Relaxed structures: CuTe2I

Shear strain was applied to CuTe2I between [001] and [010]. The strain is the decrease of the right angle between them, in hundredths of a radian. Only the atoms relaxed in the strained cells.

CuTe2I (P21/c), relaxed in r2SCAN+D3(BJ) (VASP):
{"group": "P2_1/c", "cell": {"a": 8.644, "b": 5.029, "c": 12.841, "beta": 115.96}, "sites": [["Cu", "4e", 0.1904, 0.1407, 0.7505], ["I", "4e", 0.094, 0.106, 0.3897], ["Te", "4e", 0.282, 0.0098, 0.1459], ["Te", "4e", 0.4195, 0.7072, 0.3537]]}

CuTe2I (P21/c), relaxed in PBE+D3(BJ) (Quantum ESPRESSO) (doubtful: it relaxed to a cell whose proportions differ from the given one's by over 8%):
{"group": "P2_1/c", "cell": {"a": 8.754, "b": 4.671, "c": 12.792, "beta": 116.03}, "sites": [["Cu", "4e", 0.1971, 0.1237, 0.7527], ["I", "4e", 0.0934, 0.1232, 0.3922], ["Te", "4e", 0.2768, 0.5041, 0.6402], ["Te", "4e", 0.4317, 0.7423, 0.3647]]}

CuTe2I (P21/c), +2.25% shear strain between [001] and [010], relaxed in r2SCAN+D3(BJ) (VASP):
{"group": "P-1", "cell": {"a": 5.043, "b": 8.638, "c": 11.914, "alpha": 104.6, "beta": 90.98, "gamma": 90.57}, "sites": [["Cu", "2i", 0.1393, 0.4378, 0.2493], ["Cu", "2i", 0.3544, 0.9421, 0.7495], ["I", "2i", 0.1002, 0.7057, 0.6093], ["I", "2i", 0.3902, 0.203, 0.1113], ["Te", "2i", 0.0116, 0.1372, 0.8539], ["Te", "2i", 0.2116, 0.436, 0.8531], ["Te", "2i", 0.3006, 0.9323, 0.3542], ["Te", "2i", 0.4938, 0.6345, 0.3543]]}

CuTe2I (P21/c), +2.25% shear strain between [001] and [010], relaxed in PBE+D3(BJ) (Quantum ESPRESSO) (doubtful: it relaxed to a cell whose proportions differ from the given one's by over 8%):
{"group": "P-1", "cell": {"a": 4.671, "b": 8.754, "c": 11.917, "alpha": 105.28, "beta": 90.97, "gamma": 90.57}, "sites": [["Cu", "2i", 0.1218, 0.4427, 0.2469], ["Cu", "2i", 0.3751, 0.9461, 0.7474], ["I", "2i", 0.12, 0.7014, 0.6074], ["I", "2i", 0.3727, 0.2008, 0.1083], ["Te", "2i", 0.0016, 0.8635, 0.1412], ["Te", "2i", 0.2493, 0.4331, 0.8628], ["Te", "2i", 0.2636, 0.933, 0.3666], ["Te", "2i", 0.494, 0.3631, 0.639]]}

CuTe2I (P21/c), +4.5% shear strain between [001] and [010], relaxed in r2SCAN+D3(BJ) (VASP):
{"group": "P-1", "cell": {"a": 5.044, "b": 8.639, "c": 11.916, "alpha": 104.59, "beta": 91.95, "gamma": 91.14}, "sites": [["Cu", "2i", 0.1359, 0.4351, 0.2493], ["Cu", "2i", 0.3514, 0.9451, 0.7494], ["I", "2i", 0.096, 0.7073, 0.6083], ["I", "2i", 0.3849, 0.2009, 0.1125], ["Te", "2i", 0.0142, 0.139, 0.8536], ["Te", "2i", 0.2175, 0.4383, 0.8526], ["Te", "2i", 0.3066, 0.9298, 0.3548], ["Te", "2i", 0.4963, 0.6325, 0.3544]]}

CuTe2I (P21/c), +4.5% shear strain between [001] and [010], relaxed in PBE+D3(BJ) (Quantum ESPRESSO) (doubtful: it relaxed to a cell whose proportions differ from the given one's by over 8%):
{"group": "P-1", "cell": {"a": 4.672, "b": 8.755, "c": 11.918, "alpha": 105.27, "beta": 91.94, "gamma": 91.13}, "sites": [["Cu", "2i", 0.1191, 0.441, 0.2463], ["Cu", "2i", 0.3746, 0.9481, 0.7474], ["I", "2i", 0.1175, 0.7016, 0.6072], ["I", "2i", 0.3677, 0.2, 0.109], ["Te", "2i", 0.0017, 0.1366, 0.8578], ["Te", "2i", 0.2573, 0.4334, 0.8611], ["Te", "2i", 0.2684, 0.9327, 0.3685], ["Te", "2i", 0.4929, 0.363, 0.6379]]}

CuTe2I (P21/c), +6.75% shear strain between [001] and [010], relaxed in r2SCAN+D3(BJ) (VASP):
{"group": "P-1", "cell": {"a": 5.045, "b": 8.639, "c": 11.918, "alpha": 104.57, "beta": 92.93, "gamma": 91.72}, "sites": [["Cu", "2i", 0.1318, 0.4323, 0.2492], ["Cu", "2i", 0.3493, 0.948, 0.7498], ["I", "2i", 0.0928, 0.7088, 0.6074], ["I", "2i", 0.3787, 0.1985, 0.1137], ["Te", "2i", 0.0173, 0.141, 0.8533], ["Te", "2i", 0.2242, 0.4408, 0.8522], ["Te", "2i", 0.3123, 0.9275, 0.3554], ["Te", "2i", 0.498, 0.6305, 0.3546]]}

CuTe2I (P21/c), +6.75% shear strain between [001] and [010], relaxed in PBE+D3(BJ) (Quantum ESPRESSO) (doubtful: it relaxed to a cell whose proportions differ from the given one's by over 8%):
{"group": "P-1", "cell": {"a": 4.674, "b": 8.755, "c": 11.92, "alpha": 105.26, "beta": 92.9, "gamma": 91.7}, "sites": [["Cu", "2i", 0.1148, 0.4395, 0.2458], ["Cu", "2i", 0.375, 0.9506, 0.7472], ["I", "2i", 0.1162, 0.7017, 0.607], ["I", "2i", 0.3615, 0.199, 0.1102], ["Te", "2i", 0.0062, 0.137, 0.8569], ["Te", "2i", 0.2667, 0.434, 0.8595], ["Te", "2i", 0.2716, 0.932, 0.3703], ["Te", "2i", 0.4928, 0.3631, 0.6367]]}
